Relaxed structures: GeSi7

In GeSi7, every Ge atom was replaced by C or Sn. Each began in the structure of GeSi7, and the atoms and the lattice relaxed within its symmetry.

GeSi7 (R3m), relaxed in r2SCAN (our DFT code):
{"group": "R3m", "cell": {"a": 3.867, "c": 37.884}, "sites": [["Ge", "3a", 0, 0, 0.1875], ["Si", "3a", 0, 0, 0.1241], ["Si", "3a", 0, 0, 0.3747], ["Si", "3a", 0, 0, 0.437], ["Si", "3a", 0, 0, 0.6252], ["Si", "3a", 0, 0, 0.6875], ["Si", "3a", 0, 0, 0.8759], ["Si", "3a", 0, 0, 0.938]]}

GeSi7 (R3m), relaxed in mBEEF (VASP):
{"group": "R3m", "cell": {"a": 3.852, "c": 37.691}, "sites": [["Ge", "3a", 0, 0, 0.188], ["Si", "3a", 0, 0, 0.1242], ["Si", "3a", 0, 0, 0.3745], ["Si", "3a", 0, 0, 0.4369], ["Si", "3a", 0, 0, 0.6251], ["Si", "3a", 0, 0, 0.6873], ["Si", "3a", 0, 0, 0.876], ["Si", "3a", 0, 0, 0.938]]}

CSi7 (R3m), relaxed in r2SCAN (our DFT code):
{"group": "R3m", "cell": {"a": 3.672, "c": 36.351}, "sites": [["C", "3a", 0, 0, 0.8141], ["Si", "3a", 0, 0, 0.0675], ["Si", "3a", 0, 0, 0.1319], ["Si", "3a", 0, 0, 0.3126], ["Si", "3a", 0, 0, 0.3772], ["Si", "3a", 0, 0, 0.5577], ["Si", "3a", 0, 0, 0.6222], ["Si", "3a", 0, 0, 0.8667]]}

SnSi7 (R3m), relaxed in r2SCAN (our DFT code):
{"group": "R3m", "cell": {"a": 3.944, "c": 38.815}, "sites": [["Si", "3a", 0, 0, 0.1202], ["Si", "3a", 0, 0, 0.3735], ["Si", "3a", 0, 0, 0.4343], ["Si", "3a", 0, 0, 0.6266], ["Si", "3a", 0, 0, 0.6874], ["Si", "3a", 0, 0, 0.8803], ["Si", "3a", 0, 0, 0.9406], ["Sn", "3a", 0, 0, 0.1871]]}

SnSi7 (R3m), relaxed in mBEEF (VASP):
{"group": "R3m", "cell": {"a": 3.93, "c": 38.701}, "sites": [["Si", "3a", 0, 0, 0.0594], ["Si", "3a", 0, 0, 0.1196], ["Si", "3a", 0, 0, 0.3126], ["Si", "3a", 0, 0, 0.3734], ["Si", "3a", 0, 0, 0.5657], ["Si", "3a", 0, 0, 0.6265], ["Si", "3a", 0, 0, 0.8799], ["Sn", "3a", 0, 0, 0.8129]]}

SnSi7 (R3m), held on the lattice of GeSi7, relaxed in r2SCAN (our DFT code):
{"group": "R3m", "cell": {"a": 3.868, "c": 37.877}, "sites": [["Si", "3a", 0, 0, 0.1199], ["Si", "3a", 0, 0, 0.3733], ["Si", "3a", 0, 0, 0.4344], ["Si", "3a", 0, 0, 0.6266], ["Si", "3a", 0, 0, 0.6876], ["Si", "3a", 0, 0, 0.8805], ["Si", "3a", 0, 0, 0.941], ["Sn", "3a", 0, 0, 0.1867]]}
